La6InSe8 (Fm-3m)

La6InSe8 was derived from La6YSe8 (Fm-3m) by replacing Y by In.

Our DFT code relaxed the cell in PBEsol, with our DFT code's soft PAW datasets, plane waves to 420 eV, Gaussian smearing of 0.1 eV. A copy was also relaxed with the hybrid HSE06 (our DFT code), the machine-learned potential PET-OMat-S and MS-PBEl (VASP).

Computing times, on virtual CPUs of a shared AMD EPYC server
Method | k-points | One run
PBEsol (our DFT code) | 4×4×4 | 31 s on 1 CPU
MS-PBEl (VASP) | 4×4×4 | not given
r2SCAN (our DFT code) | 4×4×4 | 40 s on 1 CPU
HSE06 (our DFT code) | 4×4×4 | 75 s on 8 CPUs
PET-OMat-S | n/a | under 1 s on 1 CPU
One run is the wall time to compute the 15-atom cell from scratch, at fixed geometry with those k-points, plus any analysis of its bands, orbitals and charges, which differs between methods.

HSE06 tends to make a metal's bands too wide and its moments too large, so a GGA is often nearer to measurement. MS-PBEl is a meta-GGA “made simple”, meant for molecules on metals. The density of states is a broadened average over interpolated bands, and can be 20% or more from the value at the Fermi level itself.

Formation energy (eV/atom): PBEsol gives −1.783, HSE06 gives −1.988, PET-OMat-S gives −1.785, MS-PBEl gives −1.812
Volume per atom (Å³): PBEsol gives 28.85, HSE06 gives 29.85, PET-OMat-S gives 30.21, MS-PBEl gives 30.14
Bulk modulus (GPa): PBEsol gives 63, HSE06 gives 61, PET-OMat-S gives 55
Density of states within 0.4 eV of E_F (states/eV per atom): PBEsol gives 0.42, HSE06 gives 0.29, MS-PBEl gives 0.40
Shear modulus (GPa): PBEsol gives 27, HSE06 gives 27, PET-OMat-S gives 25
Debye temperature from elasticity (K): PBEsol gives 227, HSE06 gives 231, PET-OMat-S gives 222

It has no band gap in PBEsol. It has none in HSE06 either.

At 0 K, PBEsol finds no imaginary vibration at the zone centre.

The crystal is cubic (Fm-3m). Its primitive cell in fractional coordinates:
a, b, c = 8.491, 8.491, 8.491 Å; α, β, γ = 60°, 60°, 60°
Se 0.25 0.25 0.25
Se 0.75 0.75 0.75
Se 0.7494 0.2506 0.2506
Se 0.2506 0.7494 0.7494
Se 0.2506 0.7494 0.2506
Se 0.7494 0.2506 0.7494
Se 0.2506 0.2506 0.7494
Se 0.7494 0.7494 0.2506
In 0 0 0
La 0.5 0 0
La 0.5 0 0.5
La 0 0.5 0.5
La 0 0.5 0
La 0.5 0.5 0
La 0 0 0.5